Relaxed structures: Ni3Cu3Sn2

In Ni3Cu3Sn2, every Ni atom was replaced by Co or Pd. Each began in the structure of Ni3Cu3Sn2, and the atoms and the lattice relaxed within its symmetry.

Co3Cu3Sn2 (R-3m), spin-polarized, unstable to distortion according to a learned potential, relaxed in PBE (GPAW):
{"group": "R-3m", "cell": {"a": 4.243, "c": 21.246}, "sites": [["Co", "3a", 0, 0, 0], ["Co", "6c", 0, 0, 0.3722], ["Cu", "3b", 0, 0, 0.5], ["Cu", "6c", 0, 0, 0.1257], ["Sn", "6c", 0, 0, 0.2531]]}

Pd3Cu3Sn2 (R-3m), unstable to distortion according to a learned potential, relaxed in PBE (GPAW):
{"group": "R-3m", "cell": {"a": 4.476, "c": 21.804}, "sites": [["Cu", "3b", 0, 0, 0.5], ["Cu", "6c", 0, 0, 0.1292], ["Pd", "3a", 0, 0, 0], ["Pd", "6c", 0, 0, 0.382], ["Sn", "6c", 0, 0, 0.2529]]}

Pd3Cu3Sn2 (R-3m), held on the lattice of Ni3Cu3Sn2, relaxed in PBE (GPAW):
{"group": "R-3m", "cell": {"a": 4.269, "c": 20.963}, "sites": [["Cu", "3b", 0, 0, 0.5], ["Cu", "6c", 0, 0, 0.128], ["Pd", "3a", 0, 0, 0], ["Pd", "6c", 0, 0, 0.3806], ["Sn", "6c", 0, 0, 0.2499]]}
